Relaxed structures: CdF2

Films of CdF2 with (111) faces were cut to different thicknesses. Each has the bulk's composition, and bare surfaces. The in-plane lattice was held at the bulk's, and all atoms relaxed.

The (111) surface of CdF2 (Fm-3m), 6.2 Å film, relaxed in r2SCAN (VASP):
6
Lattice="3.8209 0 0 -1.9105 3.309 0 0 0 17.6732" pbc="T T F"
F 0 0 6.485
Cd 0 2.206 7.273
F 1.91 1.103 8.053
F 0 2.206 9.62
Cd 1.91 1.103 10.4
F 0 0 11.188

The (111) surface of CdF2 (Fm-3m), 6.2 Å film, relaxed in PBEsol (Quantum ESPRESSO):
6
Lattice="3.8135 0 0 -1.9067 3.3026 0 0 0 17.6732" pbc="T T F"
F 0 0 6.492
Cd 0 2.202 7.279
F 1.907 1.101 8.053
F 0 2.202 9.62
Cd 1.907 1.101 10.395
F 0 0 11.181

The (111) surface of CdF2 (Fm-3m), 9.3 Å film, relaxed in r2SCAN (VASP):
9
Lattice="3.8209 0 0 -1.9105 3.309 0 0 0 20.7887" pbc="T T F"
F 0 0 6.479
Cd 0 2.206 7.268
F 1.91 1.103 8.048
F 0 2.206 9.613
Cd 1.91 1.103 10.394
F 0 0 11.176
F 1.91 1.103 12.74
Cd 0 0 13.521
F 0 2.206 14.309

The (111) surface of CdF2 (Fm-3m), 9.3 Å film, relaxed in PBEsol (Quantum ESPRESSO):
9
Lattice="3.8135 0 0 -1.9067 3.3026 0 0 0 20.7887" pbc="T T F"
F 0 0 6.493
Cd 0 2.202 7.28
F 1.907 1.101 8.055
F 0 2.202 9.617
Cd 1.907 1.101 10.394
F 0 0 11.172
F 1.907 1.101 12.734
Cd 0 0 13.509
F 0 2.202 14.295

The (111) surface of CdF2 (Fm-3m), 12.5 Å film, relaxed in r2SCAN (VASP):
12
Lattice="3.8209 0 0 -1.9105 3.309 0 0 0 23.9042" pbc="T T F"
F 0 0 6.471
Cd 0 2.206 7.26
F 1.91 1.103 8.042
F 0 2.206 9.605
Cd 1.91 1.103 10.389
F 0 0 11.171
F 1.91 1.103 12.733
Cd 0 0 13.516
F 0 2.206 14.299
F 0 0 15.863
Cd 0 2.206 16.645
F 1.91 1.103 17.433

The (111) surface of CdF2 (Fm-3m), 12.5 Å film, relaxed in PBEsol (Quantum ESPRESSO):
12
Lattice="3.8135 0 0 -1.9067 3.3026 0 0 0 23.9042" pbc="T T F"
F 0 0 6.496
Cd 0 2.202 7.282
F 1.907 1.101 8.057
F 0 2.202 9.618
Cd 1.907 1.101 10.396
F 0 0 11.174
F 1.907 1.101 12.73
Cd 0 0 13.508
F 0 2.202 14.286
F 0 0 15.847
Cd 0 2.202 16.622
F 1.907 1.101 17.409

The (111) surface of CdF2 (Fm-3m), 15.6 Å film, relaxed in r2SCAN (VASP) (doubtful):
15
Lattice="3.8209 0 0 -1.9105 3.309 0 0 0 27.0196" pbc="T T F"
F 0 0 6.467
Cd 0 2.206 7.255
F 1.91 1.103 8.036
F 0 2.206 9.6
Cd 1.91 1.103 10.382
F 0 0 11.166
F 1.91 1.103 12.727
Cd 0 0 13.51
F 0 2.206 14.292
F 0 0 15.854
Cd 0 2.206 16.637
F 1.91 1.103 17.419
F 0 2.206 18.984
Cd 1.91 1.103 19.764
F 0 0 20.553

The (111) surface of CdF2 (Fm-3m), 15.6 Å film, relaxed in PBEsol (Quantum ESPRESSO):
15
Lattice="3.8135 0 0 -1.9067 3.3026 0 0 0 27.0196" pbc="T T F"
F 0 0 6.497
Cd 0 2.202 7.283
F 1.907 1.101 8.059
F 0 2.202 9.62
Cd 1.907 1.101 10.398
F 0 0 11.176
F 1.907 1.101 12.732
Cd 0 0 13.51
F 0 2.202 14.287
F 0 0 15.844
Cd 0 2.202 16.622
F 1.907 1.101 17.399
F 0 2.202 18.961
Cd 1.907 1.101 19.736
F 0 0 20.522
